Relaxed structures: GeN2

Biaxial strain was applied to GeN2 in the (001) plane. Positive strain is tensile. The atoms and the rest of the lattice relaxed, so that the only stress is the imposed one.

GeN2 (Pa-3), relaxed in MS2 (VASP):
{"group": "Pa-3", "cell": {"a": 4.701}, "sites": [["Ge", "4a", 0, 0, 0], ["N", "8c", 0.0901, 0.5901, 0.9099]]}

GeN2 (Pa-3), -1% biaxial strain in the (001) plane, relaxed in r2SCAN (VASP):
{"group": "Pbca", "cell": {"a": 4.636, "b": 4.636, "c": 4.706}, "sites": [["Ge", "4a", 0, 0, 0], ["N", "8c", 0.0901, 0.5902, 0.9102]]}

GeN2 (Pa-3), -1% biaxial strain in the (001) plane, relaxed in PBEsol (VASP):
{"group": "Pbca", "cell": {"a": 4.637, "b": 4.637, "c": 4.707}, "sites": [["Ge", "4a", 0, 0, 0], ["N", "8c", 0.0892, 0.5893, 0.9111]]}

GeN2 (Pa-3), -0.5% biaxial strain in the (001) plane, relaxed in r2SCAN (VASP):
{"group": "Pbca", "cell": {"a": 4.66, "b": 4.66, "c": 4.694}, "sites": [["Ge", "4a", 0, 0, 0], ["N", "8c", 0.0899, 0.59, 0.9102]]}

GeN2 (Pa-3), -0.5% biaxial strain in the (001) plane, relaxed in PBEsol (VASP):
{"group": "Pbca", "cell": {"a": 4.661, "b": 4.661, "c": 4.695}, "sites": [["Ge", "4a", 0, 0, 0], ["N", "8c", 0.089, 0.5891, 0.9111]]}

GeN2 (Pa-3), +0.5% biaxial strain in the (001) plane, relaxed in r2SCAN (VASP):
{"group": "Pbca", "cell": {"a": 4.672, "b": 4.707, "c": 4.707}, "sites": [["Ge", "4a", 0, 0, 0], ["N", "8c", 0.0898, 0.5896, 0.9105]]}

GeN2 (Pa-3), +0.5% biaxial strain in the (001) plane, relaxed in PBEsol (VASP):
{"group": "Pbca", "cell": {"a": 4.673, "b": 4.707, "c": 4.707}, "sites": [["Ge", "4a", 0, 0, 0], ["N", "8c", 0.0888, 0.5887, 0.9114]]}

GeN2 (Pa-3), +1% biaxial strain in the (001) plane, relaxed in r2SCAN (VASP):
{"group": "Pbca", "cell": {"a": 4.661, "b": 4.73, "c": 4.73}, "sites": [["Ge", "4a", 0, 0, 0], ["N", "8c", 0.0898, 0.5894, 0.9107]]}

GeN2 (Pa-3), +1% biaxial strain in the (001) plane, relaxed in PBEsol (VASP):
{"group": "Pbca", "cell": {"a": 4.662, "b": 4.731, "c": 4.731}, "sites": [["Ge", "4a", 0, 0, 0], ["N", "8c", 0.0888, 0.5885, 0.9116]]}

GeN2 (Pa-3), +1% biaxial strain in the (001) plane, relaxed in MS2 (VASP):
{"group": "Pbca", "cell": {"a": 4.678, "b": 4.748, "c": 4.748}, "sites": [["Ge", "4a", 0, 0, 0], ["N", "8c", 0.0901, 0.5899, 0.9102]]}

GeN2 (Pa-3), +1% biaxial strain in the (001) plane, other dimensions held, relaxed in r2SCAN (VASP):
{"group": "Pbca", "cell": {"a": 4.683, "b": 4.73, "c": 4.73}, "sites": [["Ge", "4a", 0, 0, 0], ["N", "8c", 0.0896, 0.5894, 0.9107]]}

GeN2 (Pa-3), +1% biaxial strain in the (001) plane, other dimensions held, relaxed in PBEsol (VASP):
{"group": "Pbca", "cell": {"a": 4.684, "b": 4.731, "c": 4.731}, "sites": [["Ge", "4a", 0, 0, 0], ["N", "8c", 0.0887, 0.5884, 0.9117]]}
